Relaxed structures: SiS2

The crystal structure of SiS2 was changed from I4/mcm to pyrite, trigonal prismatic (2H) or octahedral (1T). The composition was held, and the atoms and the lattice relaxed within each structure's symmetry.

SiS2 (I4/mcm), unstable to distortion according to a learned potential, relaxed in r2SCAN+D3(BJ) (VASP):
{"group": "I4/mcm", "cell": {"a": 7.476, "c": 5.57}, "sites": [["S", "8h", 0.1524, 0.3476, 0.5], ["Si", "4b", 0, 0.5, 0.25]]}

SiS2 (I4/mcm), unstable to distortion according to a learned potential, relaxed in rev-vdW-DF2 (VASP):
{"group": "I4/mcm", "cell": {"a": 7.42, "c": 5.621}, "sites": [["S", "8h", 0.1548, 0.3452, 0.5], ["Si", "4b", 0, 0.5, 0.25]]}

SiS2 (I4/mcm), unstable to distortion according to a learned potential, relaxed in LDA (GPAW):
{"group": "I4/mcm", "cell": {"a": 7.19, "c": 5.55}, "sites": [["S", "8h", 0.1591, 0.3409, 0.5], ["Si", "4b", 0, 0.5, 0.25]]}

SiS2 (I4/mcm), unstable to distortion according to a learned potential, relaxed in r2SCAN+D4 (VASP):
{"group": "I4/mcm", "cell": {"a": 7.525, "c": 5.572}, "sites": [["S", "8h", 0.1514, 0.3486, 0.5], ["Si", "4b", 0, 0.5, 0.25]]}

SiS2 (I4/mcm), unstable to distortion according to a learned potential, relaxed in SCAN+rVV10 (VASP):
{"group": "I4/mcm", "cell": {"a": 7.467, "c": 5.575}, "sites": [["S", "8h", 0.1525, 0.3475, 0.5], ["Si", "4b", 0, 0.5, 0.25]]}

SiS2 (Pa-3), relaxed in r2SCAN+D3(BJ) (VASP):
{"group": "Pa-3", "cell": {"a": 5.691}, "sites": [["S", "8c", 0.1526, 0.6526, 0.8474], ["Si", "4a", 0, 0, 0]]}

SiS2 (Pa-3), relaxed in rev-vdW-DF2 (VASP):
{"group": "Pa-3", "cell": {"a": 5.742}, "sites": [["S", "8c", 0.152, 0.652, 0.848], ["Si", "4a", 0, 0, 0]]}

SiS2 (Pa-3), relaxed in LDA (SIESTA):
{"group": "Pa-3", "cell": {"a": 5.695}, "sites": [["S", "8c", 0.1508, 0.6508, 0.8492], ["Si", "4a", 0, 0, 0]]}

SiS2 (P63/mmc), unstable to distortion according to a learned potential, relaxed in r2SCAN+D3(BJ) (VASP):
{"group": "P6_3/mmc", "cell": {"a": 3.215, "c": 12.064}, "sites": [["S", "4f", "1/3", "2/3", 0.6303], ["Si", "2c", "1/3", "2/3", 0.25]]}

SiS2 (P63/mmc), unstable to distortion according to a learned potential, relaxed in rev-vdW-DF2 (VASP):
{"group": "P6_3/mmc", "cell": {"a": 3.236, "c": 11.892}, "sites": [["S", "4f", "1/3", "2/3", 0.6269], ["Si", "2c", "1/3", "2/3", 0.25]]}

SiS2 (P63/mmc), unstable to distortion according to a learned potential, relaxed in LDA (SIESTA):
{"group": "P6_3/mmc", "cell": {"a": 3.201, "c": 11.546}, "sites": [["S", "4f", "1/3", "2/3", 0.6234], ["Si", "2c", "1/3", "2/3", 0.25]]}

SiS2 (P-3m1), relaxed in LDA (GPAW):
{"group": "P-3m1", "cell": {"a": 3.25, "c": 5.703}, "sites": [["S", "2d", "1/3", "2/3", 0.231], ["Si", "1a", 0, 0, 0]]}

SiS2 (P-3m1), relaxed in r2SCAN+D4 (VASP):
{"group": "P-3m1", "cell": {"a": 3.276, "c": 5.896}, "sites": [["S", "2d", "1/3", "2/3", 0.2223], ["Si", "1a", 0, 0, 0]]}
